Relaxed structures: MgCd2ZnO4

One point defect at a time was put into MgCd2ZnO4: Cd-on-Mg antisite (site 2 of 2); Cd vacancy (site 2 of 4); Cd vacancy (site 3 of 4). The perfect cell has 48 atoms. Its lattice was held, and the atoms relaxed.

MgCd2ZnO4 (P3m1), relaxed in r2SCAN:
{"group": "P3m1", "cell": {"a": 3.399, "c": 22.347}, "sites": [["Cd", "1b", "1/3", "2/3", 0.255], ["Cd", "1c", "2/3", "1/3", 0.1172], ["Cd", "1c", "2/3", "1/3", 0.3932], ["Cd", "1c", "2/3", "1/3", 0.8673], ["Mg", "1b", "1/3", "2/3", 0.5164], ["Mg", "1b", "1/3", "2/3", 0.7398], ["O", "1b", "1/3", "2/3", 0.0776], ["O", "1b", "1/3", "2/3", 0.353], ["O", "1b", "1/3", "2/3", 0.6041], ["O", "1b", "1/3", "2/3", 0.8271], ["O", "1c", "2/3", "1/3", 0.215], ["O", "1c", "2/3", "1/3", 0.4921], ["O", "1c", "2/3", "1/3", 0.7164], ["O", "1c", "2/3", "1/3", 0.9662], ["Zn", "1b", "1/3", "2/3", 0.9907], ["Zn", "1c", "2/3", "1/3", 0.6294]]}

MgCd2ZnO4 (P3m1), relaxed in PBEsol:
{"group": "P3m1", "cell": {"a": 3.394, "c": 22.28}, "sites": [["Cd", "1b", "1/3", "2/3", 0.7448], ["Cd", "1c", "2/3", "1/3", 0.1325], ["Cd", "1c", "2/3", "1/3", 0.607], ["Cd", "1c", "2/3", "1/3", 0.8824], ["Mg", "1b", "1/3", "2/3", 0.2605], ["Mg", "1b", "1/3", "2/3", 0.4841], ["O", "1b", "1/3", "2/3", 0.1724], ["O", "1b", "1/3", "2/3", 0.3958], ["O", "1b", "1/3", "2/3", 0.6472], ["O", "1b", "1/3", "2/3", 0.9221], ["O", "1c", "2/3", "1/3", 0.0337], ["O", "1c", "2/3", "1/3", 0.2835], ["O", "1c", "2/3", "1/3", 0.5081], ["O", "1c", "2/3", "1/3", 0.785], ["Zn", "1b", "1/3", "2/3", 0.0093], ["Zn", "1c", "2/3", "1/3", 0.3709]]}

MgCd2ZnO4 (P3m1), relaxed in r2SCAN+D3(BJ):
{"group": "P3m1", "cell": {"a": 3.383, "c": 22.302}, "sites": [["Cd", "1b", "1/3", "2/3", 0.1326], ["Cd", "1b", "1/3", "2/3", 0.6065], ["Cd", "1b", "1/3", "2/3", 0.8827], ["Cd", "1c", "2/3", "1/3", 0.7447], ["Mg", "1c", "2/3", "1/3", 0.2602], ["Mg", "1c", "2/3", "1/3", 0.4834], ["O", "1b", "1/3", "2/3", 0.0339], ["O", "1b", "1/3", "2/3", 0.2836], ["O", "1b", "1/3", "2/3", 0.5077], ["O", "1b", "1/3", "2/3", 0.7851], ["O", "1c", "2/3", "1/3", 0.1731], ["O", "1c", "2/3", "1/3", 0.3959], ["O", "1c", "2/3", "1/3", 0.647], ["O", "1c", "2/3", "1/3", 0.9226], ["Zn", "1b", "1/3", "2/3", 0.3706], ["Zn", "1c", "2/3", "1/3", 0.0095]]}

A neutral Cd-on-Mg antisite (site 2 of 2) in MgCd2ZnO4 (P3m1), 48-atom cell, relaxed in r2SCAN:
{"group": "P31m", "cell": {"a": 5.887, "c": 22.347}, "sites": [["Cd", "1a", 0, 0, 0.26], ["Cd", "1a", 0, 0, 0.7453], ["Cd", "2b", "1/3", "2/3", 0.7449], ["Cd", "3c", 0, 0.657, 0.13], ["Cd", "3c", 0, 0.6676, 0.6078], ["Cd", "3c", 0, 0.668, 0.882], ["Mg", "1a", 0, 0, 0.4841], ["Mg", "2b", "1/3", "2/3", 0.2601], ["Mg", "2b", "1/3", "2/3", 0.486], ["O", "1a", 0, 0, 0.1628], ["O", "1a", 0, 0, 0.3961], ["O", "1a", 0, 0, 0.6479], ["O", "1a", 0, 0, 0.922], ["O", "2b", "1/3", "2/3", 0.1728], ["O", "2b", "1/3", "2/3", 0.3991], ["O", "2b", "1/3", "2/3", 0.6473], ["O", "2b", "1/3", "2/3", 0.9206], ["O", "3c", 0, 0.6388, 0.2865], ["O", "3c", 0, 0.6649, 0.0316], ["O", "3c", 0, 0.6664, 0.7846], ["O", "3c", 0, 0.6679, 0.5093], ["Zn", "1a", 0, 0, 0.0088], ["Zn", "2b", "1/3", "2/3", 0.0072], ["Zn", "3c", 0, 0.662, 0.3732]]}

A neutral Cd-on-Mg antisite (site 2 of 2) in MgCd2ZnO4 (P3m1), 48-atom cell, relaxed in PBEsol:
{"group": "P31m", "cell": {"a": 5.878, "c": 22.28}, "sites": [["Cd", "1a", 0, 0, 0.2599], ["Cd", "1a", 0, 0, 0.7451], ["Cd", "2b", "1/3", "2/3", 0.7448], ["Cd", "3c", 0, 0.332, 0.8816], ["Cd", "3c", 0, 0.3326, 0.608], ["Cd", "3c", 0, 0.3428, 0.1299], ["Mg", "1a", 0, 0, 0.4849], ["Mg", "2b", "1/3", "2/3", 0.2603], ["Mg", "2b", "1/3", "2/3", 0.4865], ["O", "1a", 0, 0, 0.1625], ["O", "1a", 0, 0, 0.3963], ["O", "1a", 0, 0, 0.648], ["O", "1a", 0, 0, 0.9217], ["O", "2b", "1/3", "2/3", 0.1722], ["O", "2b", "1/3", "2/3", 0.3988], ["O", "2b", "1/3", "2/3", 0.6476], ["O", "2b", "1/3", "2/3", 0.9204], ["O", "3c", 0, 0.3323, 0.5096], ["O", "3c", 0, 0.3335, 0.7846], ["O", "3c", 0, 0.335, 0.0314], ["O", "3c", 0, 0.3591, 0.2864], ["Zn", "1a", 0, 0, 0.0088], ["Zn", "2b", "1/3", "2/3", 0.0072], ["Zn", "3c", 0, 0.3371, 0.3735]]}

A neutral Cd-on-Mg antisite (site 2 of 2) in MgCd2ZnO4 (P3m1), 48-atom cell, relaxed in r2SCAN+D3(BJ):
{"group": "P31m", "cell": {"a": 5.86, "c": 22.302}, "sites": [["Cd", "1a", 0, 0, 0.2598], ["Cd", "1a", 0, 0, 0.7451], ["Cd", "2b", "1/3", "2/3", 0.7447], ["Cd", "3c", 0, 0.6564, 0.13], ["Cd", "3c", 0, 0.6676, 0.6074], ["Cd", "3c", 0, 0.6682, 0.8819], ["Mg", "1a", 0, 0, 0.484], ["Mg", "2b", "1/3", "2/3", 0.2602], ["Mg", "2b", "1/3", "2/3", 0.4859], ["O", "1a", 0, 0, 0.1627], ["O", "1a", 0, 0, 0.3962], ["O", "1a", 0, 0, 0.6479], ["O", "1a", 0, 0, 0.9223], ["O", "2b", "1/3", "2/3", 0.1731], ["O", "2b", "1/3", "2/3", 0.3991], ["O", "2b", "1/3", "2/3", 0.6473], ["O", "2b", "1/3", "2/3", 0.9208], ["O", "3c", 0, 0.6388, 0.2866], ["O", "3c", 0, 0.6648, 0.0317], ["O", "3c", 0, 0.6663, 0.7847], ["O", "3c", 0, 0.6679, 0.5091], ["Zn", "1a", 0, 0, 0.0091], ["Zn", "2b", "1/3", "2/3", 0.0073], ["Zn", "3c", 0, 0.6623, 0.3732]]}

A neutral Cd vacancy (site 2 of 4) in MgCd2ZnO4 (P3m1), 48-atom cell, spin-polarized, relaxed in r2SCAN:
{"group": "P31m", "cell": {"a": 5.887, "c": 22.347}, "sites": [["Cd", "1a", 0, 0, 0.1318], ["Cd", "1a", 0, 0, 0.8849], ["Cd", "2b", "1/3", "2/3", 0.1372], ["Cd", "2b", "1/3", "2/3", 0.6062], ["Cd", "2b", "1/3", "2/3", 0.8808], ["Cd", "3c", 0, 0.3276, 0.7421], ["Mg", "3c", 0, 0.3298, 0.2639], ["Mg", "3c", 0, 0.3366, 0.4821], ["O", "1a", 0, 0, 0.0335], ["O", "1a", 0, 0, 0.2902], ["O", "1a", 0, 0, 0.4836], ["O", "1a", 0, 0, 0.7875], ["O", "2b", "1/3", "2/3", 0.0371], ["O", "2b", "1/3", "2/3", 0.282], ["O", "2b", "1/3", "2/3", 0.507], ["O", "2b", "1/3", "2/3", 0.7841], ["O", "3c", 0, 0.327, 0.175], ["O", "3c", 0, 0.3375, 0.9235], ["O", "3c", 0, 0.3411, 0.6469], ["O", "3c", 0, 0.3462, 0.393], ["Zn", "1a", 0, 0, 0.3808], ["Zn", "2b", "1/3", "2/3", 0.3697], ["Zn", "3c", 0, 0.337, 0.0104]]}

A neutral Cd vacancy (site 2 of 4) in MgCd2ZnO4 (P3m1), 48-atom cell, spin-polarized, relaxed in PBEsol:
{"group": "P31m", "cell": {"a": 5.878, "c": 22.28}, "sites": [["Cd", "1a", 0, 0, 0.1317], ["Cd", "1a", 0, 0, 0.8839], ["Cd", "2b", "1/3", "2/3", 0.1368], ["Cd", "2b", "1/3", "2/3", 0.6071], ["Cd", "2b", "1/3", "2/3", 0.8808], ["Cd", "3c", 0, 0.6711, 0.7417], ["Mg", "3c", 0, 0.6628, 0.4828], ["Mg", "3c", 0, 0.6705, 0.2643], ["O", "1a", 0, 0, 0.0334], ["O", "1a", 0, 0, 0.2906], ["O", "1a", 0, 0, 0.4829], ["O", "1a", 0, 0, 0.7867], ["O", "2b", "1/3", "2/3", 0.0367], ["O", "2b", "1/3", "2/3", 0.2818], ["O", "2b", "1/3", "2/3", 0.508], ["O", "2b", "1/3", "2/3", 0.7843], ["O", "3c", 0, 0.6527, 0.3929], ["O", "3c", 0, 0.6587, 0.647], ["O", "3c", 0, 0.6635, 0.9231], ["O", "3c", 0, 0.6728, 0.1745], ["Zn", "1a", 0, 0, 0.3816], ["Zn", "2b", "1/3", "2/3", 0.3698], ["Zn", "3c", 0, 0.6634, 0.0104]]}

A neutral Cd vacancy (site 2 of 4) in MgCd2ZnO4 (P3m1), 48-atom cell, spin-polarized, relaxed in r2SCAN+D3(BJ):
{"group": "P31m", "cell": {"a": 5.86, "c": 22.302}, "sites": [["Cd", "1a", 0, 0, 0.1314], ["Cd", "1a", 0, 0, 0.8854], ["Cd", "2b", "1/3", "2/3", 0.1373], ["Cd", "2b", "1/3", "2/3", 0.6064], ["Cd", "2b", "1/3", "2/3", 0.88], ["Cd", "3c", 0, 0.3261, 0.7413], ["Mg", "3c", 0, 0.3296, 0.2641], ["Mg", "3c", 0, 0.3368, 0.4825], ["O", "1a", 0, 0, 0.0331], ["O", "1a", 0, 0, 0.2906], ["O", "1a", 0, 0, 0.4841], ["O", "1a", 0, 0, 0.788], ["O", "2b", "1/3", "2/3", 0.0373], ["O", "2b", "1/3", "2/3", 0.2822], ["O", "2b", "1/3", "2/3", 0.5072], ["O", "2b", "1/3", "2/3", 0.7834], ["O", "3c", 0, 0.3262, 0.1753], ["O", "3c", 0, 0.3346, 0.6462], ["O", "3c", 0, 0.3389, 0.9235], ["O", "3c", 0, 0.3459, 0.3933], ["Zn", "1a", 0, 0, 0.3811], ["Zn", "2b", "1/3", "2/3", 0.3699], ["Zn", "3c", 0, 0.3377, 0.0104]]}

A neutral Cd vacancy (site 3 of 4) in MgCd2ZnO4 (P3m1), 48-atom cell, spin-polarized, relaxed in r2SCAN:
{"group": "P31m", "cell": {"a": 5.887, "c": 22.347}, "sites": [["Cd", "2b", "1/3", "2/3", 0.7459], ["Cd", "3c", 0, 0.6449, 0.6024], ["Cd", "3c", 0, 0.6622, 0.1368], ["Cd", "3c", 0, 0.669, 0.884], ["Mg", "1a", 0, 0, 0.261], ["Mg", "1a", 0, 0, 0.4953], ["Mg", "2b", "1/3", "2/3", 0.2666], ["Mg", "2b", "1/3", "2/3", 0.478], ["O", "1a", 0, 0, 0.1726], ["O", "1a", 0, 0, 0.4012], ["O", "1a", 0, 0, 0.5899], ["O", "1a", 0, 0, 0.9262], ["O", "2b", "1/3", "2/3", 0.1769], ["O", "2b", "1/3", "2/3", 0.3896], ["O", "2b", "1/3", "2/3", 0.6493], ["O", "2b", "1/3", "2/3", 0.9253], ["O", "3c", 0, 0.6455, 0.5022], ["O", "3c", 0, 0.6477, 0.7889], ["O", "3c", 0, 0.666, 0.0374], ["O", "3c", 0, 0.6721, 0.2844], ["Zn", "1a", 0, 0, 0.0132], ["Zn", "2b", "1/3", "2/3", 0.012], ["Zn", "3c", 0, 0.677, 0.3728]]}

A neutral Cd vacancy (site 3 of 4) in MgCd2ZnO4 (P3m1), 48-atom cell, spin-polarized, relaxed in PBEsol:
{"group": "P31m", "cell": {"a": 5.878, "c": 22.28}, "sites": [["Cd", "2b", "1/3", "2/3", 0.7474], ["Cd", "3c", 0, 0.3306, 0.8827], ["Cd", "3c", 0, 0.338, 0.1359], ["Cd", "3c", 0, 0.355, 0.6036], ["Mg", "1a", 0, 0, 0.2608], ["Mg", "1a", 0, 0, 0.4963], ["Mg", "2b", "1/3", "2/3", 0.2666], ["Mg", "2b", "1/3", "2/3", 0.4791], ["O", "1a", 0, 0, 0.1718], ["O", "1a", 0, 0, 0.4018], ["O", "1a", 0, 0, 0.5912], ["O", "1a", 0, 0, 0.9254], ["O", "2b", "1/3", "2/3", 0.1763], ["O", "2b", "1/3", "2/3", 0.39], ["O", "2b", "1/3", "2/3", 0.65], ["O", "2b", "1/3", "2/3", 0.9243], ["O", "3c", 0, 0.328, 0.2845], ["O", "3c", 0, 0.3341, 0.0367], ["O", "3c", 0, 0.3462, 0.7879], ["O", "3c", 0, 0.3536, 0.5035], ["Zn", "1a", 0, 0, 0.0125], ["Zn", "2b", "1/3", "2/3", 0.0112], ["Zn", "3c", 0, 0.3229, 0.3731]]}

A neutral Cd vacancy (site 3 of 4) in MgCd2ZnO4 (P3m1), 48-atom cell, spin-polarized, relaxed in r2SCAN+D3(BJ):
{"group": "P31m", "cell": {"a": 5.86, "c": 22.302}, "sites": [["Cd", "2b", "1/3", "2/3", 0.7465], ["Cd", "3c", 0, 0.6441, 0.6026], ["Cd", "3c", 0, 0.6617, 0.1365], ["Cd", "3c", 0, 0.6704, 0.8833], ["Mg", "1a", 0, 0, 0.2609], ["Mg", "1a", 0, 0, 0.4955], ["Mg", "2b", "1/3", "2/3", 0.2667], ["Mg", "2b", "1/3", "2/3", 0.4782], ["O", "1a", 0, 0, 0.1726], ["O", "1a", 0, 0, 0.4017], ["O", "1a", 0, 0, 0.59], ["O", "1a", 0, 0, 0.9266], ["O", "2b", "1/3", "2/3", 0.1773], ["O", "2b", "1/3", "2/3", 0.3898], ["O", "2b", "1/3", "2/3", 0.6498], ["O", "2b", "1/3", "2/3", 0.9248], ["O", "3c", 0, 0.6456, 0.5024], ["O", "3c", 0, 0.6573, 0.7881], ["O", "3c", 0, 0.6656, 0.0372], ["O", "3c", 0, 0.6723, 0.2846], ["Zn", "1a", 0, 0, 0.0135], ["Zn", "2b", "1/3", "2/3", 0.0116], ["Zn", "3c", 0, 0.6773, 0.373]]}
